Crystal record: WNb3Se8 (P-6m2)

WNb3Se8 was derived from WMo3Se8 (P3m1) by replacing Mo by Nb.

Structure relaxed by r2SCAN+D3(BJ) in the program VASP. Also run on that structure: the hybrid HSE06+D3(BJ) (VASP). Relaxed separately: rev-vdW-DF2 (VASP) and vdW-DF2 (VASP).

Computing times, on virtual CPUs of a shared AMD EPYC server
Method | k-points | One run
r2SCAN+D3(BJ) (VASP) | 10×10×1 | not given
r2SCAN+D3(BJ) (GPAW) | 10×10×1 | 3.4 min on 8 CPUs
rev-vdW-DF2 (VASP) | 10×10×1 | not given
vdW-DF2 (VASP) | 10×10×1 | not given
LAK (VASP) | 10×10×1 | not given
HSE06+D3(BJ) (VASP) | 10×10×1 | not given
One run is the wall time to compute the 12-atom cell from scratch, at fixed geometry with those k-points, plus any analysis of its bands, orbitals and charges, which differs between methods. HSE06+D3(BJ) (VASP) takes its exact exchange from every second k-point along each axis.

HSE06+D3(BJ) tends to make a metal's bands too wide and its moments too large, so a GGA is often nearer to measurement. vdW-DF2 is the second nonlocal van der Waals functional, made for molecules. The density of states is a broadened average over interpolated bands, and can be 20% or more from the value at the Fermi level itself.

{"space_group": "P-6m2 (No. 187)", "abc_angstrom": [3.414, 3.414, 25.855], "angles": [90, 90, 120], "sites": [["Se", "2i", 0.6667, 0.3333, 0.3154], ["Se", "2i", 0.6667, 0.3333, 0.1856], ["Se", "2g", 0, 0, 0.4371], ["Se", "2g", 0, 0, 0.0649], ["Nb", "1e", 0.6667, 0.3333, 0], ["Nb", "2g", 0, 0, 0.2504], ["W", "1f", 0.6667, 0.3333, 0.5]]}

Property | r2SCAN+D3(BJ) | HSE06+D3(BJ) | rev-vdW-DF2 | vdW-DF2
Formation energy (eV/atom) | −0.879 | n/a | −0.782 | −0.692
Volume per atom (Å³) | 21.74 | n/a | 21.70 | 24.75
Density of states within 0.4 eV of E_F (states/eV per atom) | 0.56 | 0.44 | 0.60 | 0.63

It has no band gap in r2SCAN+D3(BJ), and the states at the Fermi level are mainly Nb d. It has none in HSE06+D3(BJ) either. The tight-binding model GFN1-xTB disagrees on the volume per atom, giving 18.03 Å³.